Relaxed structures: W5MoN6

In W5MoN6, one W atom in 20 (site 5 of 5) was replaced by Nb or Ta. All runs used one cell of 48 atoms, in which the atoms and the lattice relaxed.

W5MoN6 (P3m1), relaxed in HISS:
{"group": "P3m1", "cell": {"a": 2.887, "c": 18.973}, "sites": [["Mo", "1b", "1/3", "2/3", 0.7824], ["N", "1b", "1/3", "2/3", 0.0085], ["N", "1b", "1/3", "2/3", 0.3441], ["N", "1b", "1/3", "2/3", 0.679], ["N", "1c", "2/3", "1/3", 0.1767], ["N", "1c", "2/3", "1/3", 0.512], ["N", "1c", "2/3", "1/3", 0.8428], ["W", "1b", "1/3", "2/3", 0.1132], ["W", "1b", "1/3", "2/3", 0.4484], ["W", "1c", "2/3", "1/3", 0.2809], ["W", "1c", "2/3", "1/3", 0.6163], ["W", "1c", "2/3", "1/3", 0.9454]]}

Nb substituting for W (site 5 of 5) in W5MoN6 (P3m1), 1 in 20, relaxed in r2SCAN:
{"group": "P3m1", "cell": {"a": 5.835, "c": 19.112}, "sites": [["Mo", "1b", "1/3", "2/3", 0.7809], ["Mo", "3d", 0.3357, 0.1678, 0.7827], ["N", "1a", 0, 0, 0.1761], ["N", "1a", 0, 0, 0.5116], ["N", "1a", 0, 0, 0.8414], ["N", "1b", "1/3", "2/3", 0.0102], ["N", "1b", "1/3", "2/3", 0.3438], ["N", "1b", "1/3", "2/3", 0.677], ["N", "3d", 0, 0.5, 0.1769], ["N", "3d", 0.0054, 0.5027, 0.8437], ["N", "3d", 0.3324, 0.1662, 0.344], ["N", "3d", 0.3331, 0.1666, 0.6785], ["N", "3d", 0.3456, 0.1728, 0.01], ["N", "3d", 0.5, 0.0001, 0.5114], ["Nb", "1a", 0, 0, 0.9467], ["W", "1a", 0, 0, 0.2802], ["W", "1a", 0, 0, 0.6157], ["W", "1b", "1/3", "2/3", 0.1141], ["W", "1b", "1/3", "2/3", 0.4481], ["W", "3d", 0.0023, 0.5011, 0.9464], ["W", "3d", 0.3331, 0.1666, 0.4481], ["W", "3d", 0.3352, 0.1676, 0.1133], ["W", "3d", 0.5003, 0.0005, 0.2809], ["W", "3d", 0.5006, 0.0012, 0.6156]]}

Nb substituting for W (site 5 of 5) in W5MoN6 (P3m1), 1 in 20, relaxed in PBEsol:
{"group": "P3m1", "cell": {"a": 5.806, "c": 19.053}, "sites": [["Mo", "1b", "1/3", "2/3", 0.7809], ["Mo", "3d", 0.3348, 0.1674, 0.7827], ["N", "1a", 0, 0, 0.1762], ["N", "1a", 0, 0, 0.5116], ["N", "1a", 0, 0, 0.8417], ["N", "1b", "1/3", "2/3", 0.0099], ["N", "1b", "1/3", "2/3", 0.3439], ["N", "1b", "1/3", "2/3", 0.6771], ["N", "3d", 0.0004, 0.5002, 0.1769], ["N", "3d", 0.0053, 0.5027, 0.8433], ["N", "3d", 0.3323, 0.1662, 0.344], ["N", "3d", 0.3332, 0.1666, 0.6785], ["N", "3d", 0.3462, 0.1731, 0.01], ["N", "3d", 0.5001, 0.0002, 0.5114], ["Nb", "1a", 0, 0, 0.9471], ["W", "1a", 0, 0, 0.2803], ["W", "1a", 0, 0, 0.6158], ["W", "1b", "1/3", "2/3", 0.1139], ["W", "1b", "1/3", "2/3", 0.4481], ["W", "3d", 0.0016, 0.5008, 0.9463], ["W", "3d", 0.3331, 0.1666, 0.4481], ["W", "3d", 0.3351, 0.1676, 0.1134], ["W", "3d", 0.5002, 0.0003, 0.281], ["W", "3d", 0.5004, 0.0009, 0.6157]]}

Nb substituting for W (site 5 of 5) in W5MoN6 (P3m1), 1 in 20, relaxed in HSE06:
{"group": "P3m1", "cell": {"a": 5.819, "c": 18.96}, "sites": [["Mo", "1b", "1/3", "2/3", 0.7797], ["Mo", "3d", 0.3345, 0.1673, 0.7837], ["N", "1a", 0, 0, 0.1756], ["N", "1a", 0, 0, 0.5115], ["N", "1a", 0, 0, 0.8422], ["N", "1b", "1/3", "2/3", 0.01], ["N", "1b", "1/3", "2/3", 0.3434], ["N", "1b", "1/3", "2/3", 0.6764], ["N", "3d", 0.0007, 0.5003, 0.5116], ["N", "3d", 0.0103, 0.5051, 0.843], ["N", "3d", 0.3314, 0.1657, 0.6793], ["N", "3d", 0.3315, 0.1658, 0.3439], ["N", "3d", 0.348, 0.174, 0.0094], ["N", "3d", 0.5001, 0.0002, 0.1767], ["Nb", "1a", 0, 0, 0.947], ["W", "1a", 0, 0, 0.2799], ["W", "1a", 0, 0, 0.6159], ["W", "1b", "1/3", "2/3", 0.1144], ["W", "1b", "1/3", "2/3", 0.448], ["W", "3d", 0.0038, 0.5019, 0.9458], ["W", "3d", 0.3332, 0.1666, 0.4483], ["W", "3d", 0.3358, 0.1679, 0.1132], ["W", "3d", 0.5006, 0.0013, 0.281], ["W", "3d", 0.5011, 0.0022, 0.6161]]}

Ta substituting for W (site 5 of 5) in W5MoN6 (P3m1), 1 in 20, relaxed in r2SCAN:
{"group": "P3m1", "cell": {"a": 5.834, "c": 19.115}, "sites": [["Mo", "1b", "1/3", "2/3", 0.7803], ["Mo", "3d", 0.3341, 0.167, 0.7828], ["N", "1a", 0, 0, 0.1764], ["N", "1a", 0, 0, 0.5116], ["N", "1a", 0, 0, 0.8433], ["N", "1b", "1/3", "2/3", 0.01], ["N", "1b", "1/3", "2/3", 0.3437], ["N", "1b", "1/3", "2/3", 0.6766], ["N", "3d", 0.0064, 0.5032, 0.8432], ["N", "3d", 0.3326, 0.1663, 0.344], ["N", "3d", 0.3328, 0.1664, 0.6785], ["N", "3d", 0.3451, 0.1725, 0.0098], ["N", "3d", 0.5, 0, 0.5115], ["N", "3d", 0.5, 0, 0.1769], ["Ta", "1a", 0, 0, 0.9485], ["W", "1a", 0, 0, 0.2804], ["W", "1a", 0, 0, 0.6158], ["W", "1b", "1/3", "2/3", 0.1139], ["W", "1b", "1/3", "2/3", 0.448], ["W", "3d", 0.0031, 0.5016, 0.9457], ["W", "3d", 0.333, 0.1665, 0.4481], ["W", "3d", 0.335, 0.1675, 0.1135], ["W", "3d", 0.5004, 0.0007, 0.2809], ["W", "3d", 0.5008, 0.0015, 0.6156]]}

Ta substituting for W (site 5 of 5) in W5MoN6 (P3m1), 1 in 20, relaxed in PBEsol:
{"group": "P3m1", "cell": {"a": 5.805, "c": 19.057}, "sites": [["Mo", "1b", "1/3", "2/3", 0.7804], ["Mo", "3d", 0.3341, 0.167, 0.7826], ["N", "1a", 0, 0, 0.1764], ["N", "1a", 0, 0, 0.5117], ["N", "1a", 0, 0, 0.843], ["N", "1b", "1/3", "2/3", 0.0097], ["N", "1b", "1/3", "2/3", 0.3438], ["N", "1b", "1/3", "2/3", 0.6769], ["N", "3d", 0.0005, 0.5003, 0.1769], ["N", "3d", 0.006, 0.503, 0.8429], ["N", "3d", 0.3325, 0.1663, 0.344], ["N", "3d", 0.3332, 0.1666, 0.6785], ["N", "3d", 0.3458, 0.1729, 0.0099], ["N", "3d", 0.5001, 0.0002, 0.5114], ["Ta", "1a", 0, 0, 0.9483], ["W", "1a", 0, 0, 0.2804], ["W", "1a", 0, 0, 0.616], ["W", "1b", "1/3", "2/3", 0.1138], ["W", "1b", "1/3", "2/3", 0.4481], ["W", "3d", 0.0022, 0.5011, 0.9458], ["W", "3d", 0.333, 0.1665, 0.4481], ["W", "3d", 0.335, 0.1675, 0.1136], ["W", "3d", 0.5002, 0.0004, 0.281], ["W", "3d", 0.5005, 0.0011, 0.6157]]}

Ta substituting for W (site 5 of 5) in W5MoN6 (P3m1), 1 in 20, relaxed in HSE06:
{"group": "P3m1", "cell": {"a": 5.82, "c": 18.96}, "sites": [["Mo", "1b", "1/3", "2/3", 0.7787], ["Mo", "3d", 0.3329, 0.1664, 0.7838], ["N", "1a", 0, 0, 0.1762], ["N", "1a", 0, 0, 0.5115], ["N", "1a", 0, 0, 0.844], ["N", "1b", "1/3", "2/3", 0.0099], ["N", "1b", "1/3", "2/3", 0.3432], ["N", "1b", "1/3", "2/3", 0.6758], ["N", "3d", 0.001, 0.5005, 0.5116], ["N", "3d", 0.0124, 0.5062, 0.8425], ["N", "3d", 0.3307, 0.1654, 0.6793], ["N", "3d", 0.3322, 0.1661, 0.344], ["N", "3d", 0.3488, 0.1744, 0.0093], ["N", "3d", 0.5, 0, 0.1767], ["Ta", "1a", 0, 0, 0.9493], ["W", "1a", 0, 0, 0.2803], ["W", "1a", 0, 0, 0.6159], ["W", "1b", "1/3", "2/3", 0.114], ["W", "1b", "1/3", "2/3", 0.4479], ["W", "3d", 0.0047, 0.5024, 0.9451], ["W", "3d", 0.3332, 0.1666, 0.4484], ["W", "3d", 0.3351, 0.1675, 0.1135], ["W", "3d", 0.5008, 0.0017, 0.281], ["W", "3d", 0.5014, 0.0028, 0.6161]]}
